Relaxed structures: Bi2OSe2

Films of Bi2OSe2 with (100) faces were cut to different thicknesses. Each has the bulk's composition, and bare surfaces. Indices refer to the conventional cell of the ordered crystal (P4/nmm). The in-plane lattice was held at the bulk's, and all atoms relaxed.

Bi2OSe2 (P4/nmm), relaxed in PBEsol (VASP):
{"group": "P4/nmm", "origin": 2, "cell": {"a": 4.025, "c": 14.59}, "sites": [["Bi", "2c", 0.25, 0.25, 0.4155], ["Bi", "2c", 0.25, 0.25, 0.8645], ["O", "2b", 0.25, 0.75, 0.5], ["Se", "2c", 0.25, 0.25, 0.0969], ["Se", "2c", 0.25, 0.25, 0.6829]]}

The (100) surface of Bi2OSe2 (P4/nmm), 4.0 Å film, relaxed in PBEsol (VASP):
10
Lattice="4.0248 0 0 0 14.5912 0 0 0 15.0215" pbc="T T F"
Se 0 10.029 6.258
Se 0 1.672 6.499
O 2.012 7.079 6.576
Bi 0 12.663 6.717
Bi 0 5.922 7.084
Bi 2.012 8.669 7.937
Bi 2.012 1.928 8.305
O 0 7.512 8.445
Se 2.012 12.919 8.523
Se 2.012 4.562 8.763

The (100) surface of Bi2OSe2 (P4/nmm), 6.1 Å film, relaxed in PBEsol (VASP):
15
Lattice="4.0248 0 0 0 14.5912 0 0 0 17.0431" pbc="T T F"
Se 0 1.112 6.518
Bi 0 12.801 6.477
O 2.012 7.269 6.69
Se 0 10.136 6.662
Bi 0 6.214 6.765
Bi 2.012 1.554 8.522
Se 2.012 4.494 8.522
O 0 7.405 8.522
Bi 2.012 8.823 8.522
Se 2.012 12.99 8.522
Bi 0 6.214 10.278
O 2.012 7.269 10.353
Se 0 10.136 10.381
Se 0 1.112 10.525
Bi 0 12.801 10.566

The (100) surface of Bi2OSe2 (P4/nmm), 8.1 Å film, relaxed in PBEsol (VASP):
20
Lattice="4.0248 0 0 0 14.5912 0 0 0 19.0646" pbc="T T F"
Se 0 1.523 6.252
Se 0 9.94 6.505
O 2.012 7.143 6.679
Bi 0 12.526 6.682
Bi 0 5.989 6.89
Bi 2.012 1.775 8.069
Bi 2.012 8.566 8.309
Se 2.012 4.483 8.463
Se 2.012 13.055 8.485
O 0 7.285 8.57
O 2.012 7.306 10.494
Se 0 1.536 10.58
Se 0 10.109 10.602
Bi 0 6.025 10.755
Bi 0 12.817 10.995
Bi 2.012 8.603 12.174
Bi 2.012 2.065 12.383
O 0 7.449 12.386
Se 2.012 4.651 12.559
Se 2.012 13.068 12.812
